Relaxed structures: Cu3Al3N2F6

In Cu3Al3N2F6 at 8 GPa, every Cu atom was replaced by Li or Ag. Each began in the structure of Cu3Al3N2F6, and the atoms and the lattice relaxed at 8 GPa within its symmetry.

Li3Al3N2F6 (P-4m2), at 8 GPa, relaxed in PBE (Quantum ESPRESSO):
{"group": "P-4m2", "cell": {"a": 3.87, "c": 8.174}, "sites": [["Al", "1c", 0.5, 0.5, 0.5], ["Al", "2g", 0, 0.5, 0.7607], ["F", "2e", 0, 0, 0.2424], ["F", "2g", 0, 0.5, 0.5179], ["F", "2g", 0, 0.5, 0.9813], ["Li", "1b", 0.5, 0.5, 0], ["Li", "2g", 0, 0.5, 0.2175], ["N", "2f", 0.5, 0.5, 0.2708]]}

Ag3Al3N2F6 (P-4m2), at 8 GPa, relaxed in PBE (Quantum ESPRESSO):
{"group": "P-4m2", "cell": {"a": 3.854, "c": 10.646}, "sites": [["Ag", "1b", 0.5, 0.5, 0], ["Ag", "2g", 0, 0.5, 0.1851], ["Al", "1c", 0.5, 0.5, 0.5], ["Al", "2g", 0, 0.5, 0.6965], ["F", "2e", 0, 0, 0.3274], ["F", "2g", 0, 0.5, 0.5118], ["F", "2g", 0, 0.5, 0.8686], ["N", "2f", 0.5, 0.5, 0.3201]]}
